Crystal record: NaCuHgSiSSe3 (P1)

NaCuHgSiSSe3 was derived from Ag2HgSnSSe3 (Cm) by replacing Ag by Na, then replacing 50% of the Na by Cu in an ordered pattern, then replacing Sn by Si.

Structure relaxed by r2SCAN in our DFT code. Relaxed separately: the hybrid HSE06 (our DFT code) and PBEsol (our DFT code).

Computing times, on virtual CPUs of a shared AMD EPYC server
Method | k-points | One run
r2SCAN (our DFT code) | 5×5×4 | 2.5 min on 1 CPU
PBEsol (our DFT code) | 5×5×4 | 93 s on 1 CPU
MS2 (VASP) | 5×5×4 | not given
TASK (GPAW) | 5×5×4 | not given
PBEsol0 (our DFT code) | 3×3×2 | 91 s on 1 CPU
HSE06 (our DFT code) | 3×3×2 | 84 s on 1 CPU
One run is the wall time to compute the 8-atom cell from scratch, at fixed geometry with those k-points, plus any analysis of its bands, orbitals and charges, which differs between methods. Semilocal runs correct the energies, forces and stresses of PBEsol0 (our DFT code) and HSE06 (our DFT code) for a coarse k-mesh, and a single run's time leaves them out.

Spin-orbit coupling is left out of the properties listed below, though the crystal holds Hg. The formation energy's elemental references include the S8 molecule. The HSE06 k-mesh is coarse, which can put its gap about 0.05 eV off.

The crystal is triclinic (P1). Its primitive cell in fractional coordinates:
a, b, c = 5.836, 5.777, 7.006 Å; α, β, γ = 112.83°, 115.29°, 90.48°
S 0.0772 0.1372 0.2685
Se 0.6754 0.6326 0.227
Se 0.8751 0.2946 0.7262
Se 0.3568 0.9064 0.7278
Cu 0.754 0.2281 0.999
Na 0.2136 0.7653 0.0017
Si 0.9997 0.9969 0.4786
Hg 0.517 0.5076 0.4931

Na has 1 S at 2.63 and 3 Se at 2.76 to 2.77 Å; Si has 1 S at 2.13 and 3 Se at 2.30 to 2.31 Å; Cu has 1 S at 2.27 and 3 Se at 2.42 to 2.45 Å.

At 0 K, r2SCAN finds no imaginary vibration at the zone centre.

Property | r2SCAN | HSE06 | PBEsol
Band gap (eV) | 0.57 | 1.36 | 0.35
Formation energy (eV/atom) | −0.578 | −0.595 | −0.470
Volume per atom (Å³) | 24.06 | 24.31 | 23.57
Bulk modulus (GPa) | n/a | n/a | 45
Harmonic-mean electron mass (m_e) | 0.148 | 0.173 | 0.105
Shear modulus (GPa) | n/a | n/a | 15

In r2SCAN the gap is nearly direct; the valence edge is mainly Se p and Cu d. The hybrid PBEsol0 in our DFT code disagrees on the band gap, giving 2.14 eV.